Relaxed structures: Mn3ZnC

Biaxial strain was applied to Mn3ZnC in the (110) plane. Positive strain is tensile. The atoms and the rest of the lattice relaxed, so that the only stress is the imposed one.

Mn3ZnC (Pm-3m), spin-polarized, relaxed in MS-B86bl (VASP):
{"group": "Pm-3m", "cell": {"a": 3.947}, "sites": [["C", "1b", 0.5, 0.5, 0.5], ["Mn", "3c", 0, 0.5, 0.5], ["Zn", "1a", 0, 0, 0]]}

Mn3ZnC (Pm-3m), spin-polarized, relaxed in HSE06 (our DFT code):
{"group": "Pm-3m", "cell": {"a": 4.067}, "sites": [["C", "1b", 0.5, 0.5, 0.5], ["Mn", "3c", 0, 0.5, 0.5], ["Zn", "1a", 0, 0, 0]]}

Mn3ZnC (Pm-3m), -2.4% biaxial strain in the (110) plane, spin-polarized, relaxed in r2SCAN (our DFT code):
{"group": "Cmmm", "cell": {"a": 5.475, "b": 5.7, "c": 3.872}, "sites": [["C", "2c", 0, 0.5, 0.5], ["Mn", "2b", 0, 0.5, 0], ["Mn", "4f", 0.25, 0.25, 0.5], ["Zn", "2a", 0, 0, 0]]}

Mn3ZnC (Pm-3m), -2.4% biaxial strain in the (110) plane, spin-polarized, relaxed in PBEsol (our DFT code):
{"group": "Cmmm", "cell": {"a": 5.223, "b": 5.481, "c": 3.693}, "sites": [["C", "2c", 0, 0.5, 0.5], ["Mn", "2b", 0, 0.5, 0], ["Mn", "4f", 0.25, 0.25, 0.5], ["Zn", "2a", 0, 0, 0]]}

Mn3ZnC (Pm-3m), -2.4% biaxial strain in the (110) plane, spin-polarized, relaxed in MS-B86bl (VASP):
{"group": "Cmmm", "cell": {"a": 5.448, "b": 5.659, "c": 3.852}, "sites": [["C", "2c", 0, 0.5, 0.5], ["Mn", "2b", 0, 0.5, 0], ["Mn", "4f", 0.25, 0.25, 0.5], ["Zn", "2a", 0, 0, 0]]}

Mn3ZnC (Pm-3m), -2.4% biaxial strain in the (110) plane, spin-polarized, relaxed in HSE06 (our DFT code):
{"group": "Cmmm", "cell": {"a": 5.613, "b": 5.84, "c": 3.969}, "sites": [["C", "2c", 0, 0.5, 0.5], ["Mn", "2b", 0, 0.5, 0], ["Mn", "4f", 0.25, 0.25, 0.5], ["Zn", "2a", 0, 0, 0]]}

Mn3ZnC (Pm-3m), -1.2% biaxial strain in the (110) plane, spin-polarized, relaxed in r2SCAN (our DFT code):
{"group": "Cmmm", "cell": {"a": 5.542, "b": 5.653, "c": 3.919}, "sites": [["C", "2c", 0, 0.5, 0.5], ["Mn", "2b", 0, 0.5, 0], ["Mn", "4f", 0.25, 0.25, 0.5], ["Zn", "2a", 0, 0, 0]]}

Mn3ZnC (Pm-3m), -1.2% biaxial strain in the (110) plane, spin-polarized, relaxed in PBEsol (our DFT code):
{"group": "Cmmm", "cell": {"a": 5.287, "b": 5.413, "c": 3.739}, "sites": [["C", "2c", 0, 0.5, 0.5], ["Mn", "2b", 0, 0.5, 0], ["Mn", "4f", 0.25, 0.25, 0.5], ["Zn", "2a", 0, 0, 0]]}

Mn3ZnC (Pm-3m), -1.2% biaxial strain in the (110) plane, spin-polarized, relaxed in MS-B86bl (VASP):
{"group": "Cmmm", "cell": {"a": 5.515, "b": 5.624, "c": 3.9}, "sites": [["C", "2c", 0, 0.5, 0.5], ["Mn", "2b", 0, 0.5, 0], ["Mn", "4f", 0.25, 0.25, 0.5], ["Zn", "2a", 0, 0, 0]]}

Mn3ZnC (Pm-3m), -1.2% biaxial strain in the (110) plane, spin-polarized, relaxed in HSE06 (our DFT code):
{"group": "Cmmm", "cell": {"a": 5.682, "b": 5.794, "c": 4.018}, "sites": [["C", "2c", 0, 0.5, 0.5], ["Mn", "2b", 0, 0.5, 0], ["Mn", "4f", 0.25, 0.25, 0.5], ["Zn", "2a", 0, 0, 0]]}

Mn3ZnC (Pm-3m), +1.2% biaxial strain in the (110) plane, spin-polarized, relaxed in r2SCAN (our DFT code):
{"group": "Cmmm", "cell": {"a": 5.574, "b": 5.677, "c": 4.014}, "sites": [["C", "2c", 0, 0.5, 0.5], ["Mn", "2b", 0, 0.5, 0], ["Mn", "4f", 0.25, 0.25, 0.5], ["Zn", "2a", 0, 0, 0]]}

Mn3ZnC (Pm-3m), +1.2% biaxial strain in the (110) plane, spin-polarized, relaxed in PBEsol (our DFT code):
{"group": "Cmmm", "cell": {"a": 5.305, "b": 5.415, "c": 3.829}, "sites": [["C", "2c", 0, 0.5, 0.5], ["Mn", "2b", 0, 0.5, 0], ["Mn", "4f", 0.25, 0.25, 0.5], ["Zn", "2a", 0, 0, 0]]}

Mn3ZnC (Pm-3m), +1.2% biaxial strain in the (110) plane, spin-polarized, relaxed in MS-B86bl (VASP):
{"group": "Cmmm", "cell": {"a": 5.547, "b": 5.649, "c": 3.994}, "sites": [["C", "2c", 0, 0.5, 0.5], ["Mn", "2b", 0, 0.5, 0], ["Mn", "4f", 0.25, 0.25, 0.5], ["Zn", "2a", 0, 0, 0]]}

Mn3ZnC (Pm-3m), +1.2% biaxial strain in the (110) plane, spin-polarized, relaxed in HSE06 (our DFT code):
{"group": "Cmmm", "cell": {"a": 5.716, "b": 5.82, "c": 4.116}, "sites": [["C", "2c", 0, 0.5, 0.5], ["Mn", "2b", 0, 0.5, 0], ["Mn", "4f", 0.25, 0.25, 0.5], ["Zn", "2a", 0, 0, 0]]}

Mn3ZnC (Pm-3m), +2.4% biaxial strain in the (110) plane, spin-polarized, relaxed in r2SCAN (our DFT code):
{"group": "Cmmm", "cell": {"a": 5.549, "b": 5.744, "c": 4.062}, "sites": [["C", "2c", 0, 0.5, 0.5], ["Mn", "2b", 0, 0.5, 0], ["Mn", "4f", 0.25, 0.25, 0.5], ["Zn", "2a", 0, 0, 0]]}

Mn3ZnC (Pm-3m), +2.4% biaxial strain in the (110) plane, spin-polarized, relaxed in PBEsol (our DFT code):
{"group": "Cmmm", "cell": {"a": 5.274, "b": 5.48, "c": 3.875}, "sites": [["C", "2c", 0, 0.5, 0.5], ["Mn", "2b", 0, 0.5, 0], ["Mn", "4f", 0.25, 0.25, 0.5], ["Zn", "2a", 0, 0, 0]]}

Mn3ZnC (Pm-3m), +2.4% biaxial strain in the (110) plane, spin-polarized, relaxed in MS-B86bl (VASP):
{"group": "Cmmm", "cell": {"a": 5.516, "b": 5.716, "c": 4.042}, "sites": [["C", "2c", 0, 0.5, 0.5], ["Mn", "2b", 0, 0.5, 0], ["Mn", "4f", 0.25, 0.25, 0.5], ["Zn", "2a", 0, 0, 0]]}

Mn3ZnC (Pm-3m), +2.4% biaxial strain in the (110) plane, spin-polarized, relaxed in HSE06 (our DFT code):
{"group": "Cmmm", "cell": {"a": 5.687, "b": 5.889, "c": 4.164}, "sites": [["C", "2c", 0, 0.5, 0.5], ["Mn", "2b", 0, 0.5, 0], ["Mn", "4f", 0.25, 0.25, 0.5], ["Zn", "2a", 0, 0, 0]]}

Mn3ZnC (Pm-3m), +2.4% biaxial strain in the (110) plane, other dimensions held, spin-polarized, relaxed in r2SCAN (our DFT code):
{"group": "Cmmm", "cell": {"a": 5.61, "b": 5.744, "c": 4.062}, "sites": [["C", "2c", 0, 0.5, 0.5], ["Mn", "2b", 0, 0.5, 0], ["Mn", "4f", 0.25, 0.25, 0.5], ["Zn", "2a", 0, 0, 0]]}

Mn3ZnC (Pm-3m), +2.4% biaxial strain in the (110) plane, other dimensions held, spin-polarized, relaxed in PBEsol (our DFT code):
{"group": "Cmmm", "cell": {"a": 5.351, "b": 5.48, "c": 3.875}, "sites": [["C", "2c", 0, 0.5, 0.5], ["Mn", "2b", 0, 0.5, 0], ["Mn", "4f", 0.25, 0.25, 0.5], ["Zn", "2a", 0, 0, 0]]}

Mn3ZnC (Pm-3m), +2.4% biaxial strain in the (110) plane, other dimensions held, spin-polarized, relaxed in MS-B86bl (VASP):
{"group": "Cmmm", "cell": {"a": 5.582, "b": 5.716, "c": 4.042}, "sites": [["C", "2c", 0, 0.5, 0.5], ["Mn", "2b", 0, 0.5, 0], ["Mn", "4f", 0.25, 0.25, 0.5], ["Zn", "2a", 0, 0, 0]]}

Mn3ZnC (Pm-3m), +2.4% biaxial strain in the (110) plane, other dimensions held, spin-polarized, relaxed in HSE06 (our DFT code):
{"group": "Cmmm", "cell": {"a": 5.751, "b": 5.889, "c": 4.164}, "sites": [["C", "2c", 0, 0.5, 0.5], ["Mn", "2b", 0, 0.5, 0], ["Mn", "4f", 0.25, 0.25, 0.5], ["Zn", "2a", 0, 0, 0]]}
